Computed properties of MgZnSi2Sb2As2 (C2)

MgZnSi2Sb2As2 was built from MgSiAs2 (I-42d) by making a 1 + 1 superlattice of As and Sb (001) planes, then replacing 50% of the Mg by Zn in an ordered pattern.

How was it computed?
We optimised the atoms and lattice with plane-wave HSE06 in our DFT code, keeping the symmetry. For comparison we relaxed it with r2SCAN (our DFT code).

Computing times, on virtual CPUs of a shared AMD EPYC server
Method | k-points | One run
HSE06 (our DFT code) | 4×4×4 | 2.5 min on 2 CPUs
r2SCAN (our DFT code) | 4×4×4 | 76 s on 1 CPU
r2SCAN+SOC (our DFT code) | 4×4×4 | 2.9 min on 2 CPUs
mBEEF (VASP) | 4×4×4 | not given
ωB97X (VASP) | 3×3×3 | not given
One run is the wall time to compute the 8-atom cell from scratch, at fixed geometry with those k-points, plus any analysis of its bands, orbitals and charges, which differs between methods. Semilocal runs correct the energies, forces and stresses of ωB97X (VASP) for a coarse k-mesh, and a single run's time leaves them out.

Spin-orbit coupling is left out of the properties listed below, though the crystal holds Sb.

Where are the atoms?
The crystal is monoclinic (C2). Its primitive cell in JSON:
{"lattice_angstrom": [[6.0458, -0.0355, 0.0], [-0.0346, 5.9228, 0.0], [3.0056, 2.9437, 5.7102]], "species": ["Zn", "Mg", "Si", "Si", "Sb", "Sb", "As", "As"], "fractional": [[0.7608, 0.2608, 0.4784], [0.9822, 0.9822, 0.0355], [0.259, 0.759, 0.482], [0.4929, 0.4929, 0.0142], [0.875, 0.8656, 0.7416], [0.3834, 0.3927, 0.7416], [0.5914, 0.1324, 0.2533], [0.1554, 0.6143, 0.2533]]}

What is known of its stability?
At 0 K, PBEsol in our DFT code finds no imaginary vibration at the zone centre. Its HSE06 energy of mixing from MgSiSbAs and ZnSiSbAs in the I212121 structure is +10 meV/atom.

What does the calculation predict?
Property | HSE06 | r2SCAN
Band gap (eV) | 1.12 | 0.77
Formation energy (eV/atom) | −0.172 | −0.169
Volume per atom (Å³) | 25.56 | 25.50
Bulk modulus (GPa) | 59 | 59

In HSE06 the gap is direct. ωB97X typically makes a semiconductor's gap 4.2 eV too wide. The hybrid ωB97X in the program VASP disagrees on the band gap, giving 5.12 eV. PBEsol in our DFT code disagrees on the band gap, giving 0.38 eV.